Relaxed structures: MgSn2SSe2

One point defect at a time was put into MgSn2SSe2: Mg vacancy; S vacancy; Sn-on-S antisite. The perfect cell has 24 atoms. Its lattice was held, and the atoms relaxed.

MgSn2SSe2 (P-3m1), relaxed in r2SCAN (VASP):
{"group": "P-3m1", "cell": {"a": 4.089, "c": 10.075}, "sites": [["Mg", "1b", 0, 0, 0.5], ["S", "1a", 0, 0, 0], ["Se", "2d", "1/3", "2/3", 0.6475], ["Sn", "2d", "1/3", "2/3", 0.1666]]}

A neutral Mg vacancy in MgSn2SSe2 (P-3m1), 24-atom cell, relaxed in r2SCAN (VASP):
{"group": "P3m1", "cell": {"a": 8.178, "c": 10.075}, "sites": [["Mg", "3d", 0.1671, 0.3342, 0.4988], ["S", "1c", "2/3", "1/3", 0.001], ["S", "3d", 0.1847, 0.3693, 0.9823], ["Se", "1a", 0, 0, 0.6494], ["Se", "1b", "1/3", "2/3", 0.3529], ["Se", "3d", 0.0268, 0.5134, 0.6626], ["Se", "3d", 0.3186, 0.1593, 0.3501], ["Sn", "1a", 0, 0, 0.1968], ["Sn", "1b", "1/3", "2/3", 0.8262], ["Sn", "3d", 0.3341, 0.1671, 0.8307], ["Sn", "3d", 0.5001, 0.0002, 0.1646]]}

A neutral Mg vacancy in MgSn2SSe2 (P-3m1), 24-atom cell, relaxed in PBE (VASP):
{"group": "P3m1", "cell": {"a": 8.24, "c": 10.116}, "sites": [["Mg", "3d", 0.1667, 0.3334, 0.4989], ["S", "1c", "2/3", "1/3", 0.0007], ["S", "3d", 0.1832, 0.3664, 0.9838], ["Se", "1a", 0, 0, 0.6486], ["Se", "1b", "1/3", "2/3", 0.3531], ["Se", "3d", 0.0266, 0.5133, 0.6621], ["Se", "3d", 0.3187, 0.1594, 0.3492], ["Sn", "1a", 0, 0, 0.1935], ["Sn", "1b", "1/3", "2/3", 0.8267], ["Sn", "3d", 0.3345, 0.1673, 0.8311], ["Sn", "3d", 0.5001, 0.0002, 0.1653]]}

A neutral S vacancy in MgSn2SSe2 (P-3m1), 24-atom cell, relaxed in r2SCAN (VASP):
{"group": "P-3m1", "cell": {"a": 8.178, "c": 10.075}, "sites": [["Mg", "1b", 0, 0, 0.5], ["Mg", "3f", 0, 0.5, 0.5], ["S", "3e", 0, 0.5, 0], ["Se", "2d", "1/3", "2/3", 0.6535], ["Se", "6i", 0.1663, 0.3327, 0.352], ["Sn", "2d", "1/3", "2/3", 0.1649], ["Sn", "6i", 0.1611, 0.3222, 0.838]]}

A neutral S vacancy in MgSn2SSe2 (P-3m1), 24-atom cell, relaxed in PBE (VASP):
{"group": "P-3m1", "cell": {"a": 8.24, "c": 10.116}, "sites": [["Mg", "1b", 0, 0, 0.5], ["Mg", "3f", 0, 0.5, 0.5], ["S", "3e", 0, 0.5, 0], ["Se", "2d", "1/3", "2/3", 0.6528], ["Se", "6i", 0.1661, 0.3323, 0.3517], ["Sn", "2d", "1/3", "2/3", 0.1644], ["Sn", "6i", 0.1612, 0.3224, 0.8379]]}

A neutral Sn-on-S antisite in MgSn2SSe2 (P-3m1), 24-atom cell, relaxed in r2SCAN (VASP):
{"group": "P-3m1", "cell": {"a": 8.178, "c": 10.075}, "sites": [["Mg", "1b", 0, 0, 0.5], ["Mg", "3f", 0, 0.5, 0.5], ["S", "3e", 0, 0.5, 0], ["Se", "2d", "1/3", "2/3", 0.6318], ["Se", "6i", 0.1653, 0.3306, 0.3505], ["Sn", "1a", 0, 0, 0], ["Sn", "2d", "1/3", "2/3", 0.167], ["Sn", "6i", 0.1688, 0.3375, 0.8334]]}

A neutral Sn-on-S antisite in MgSn2SSe2 (P-3m1), 24-atom cell, relaxed in PBE (VASP):
{"group": "P-3m1", "cell": {"a": 8.24, "c": 10.116}, "sites": [["Mg", "1b", 0, 0, 0.5], ["Mg", "3f", 0, 0.5, 0.5], ["S", "3e", 0, 0.5, 0], ["Se", "2d", "1/3", "2/3", 0.6315], ["Se", "6i", 0.1654, 0.3308, 0.3509], ["Sn", "1a", 0, 0, 0], ["Sn", "2d", "1/3", "2/3", 0.1668], ["Sn", "6i", 0.1692, 0.3385, 0.833]]}
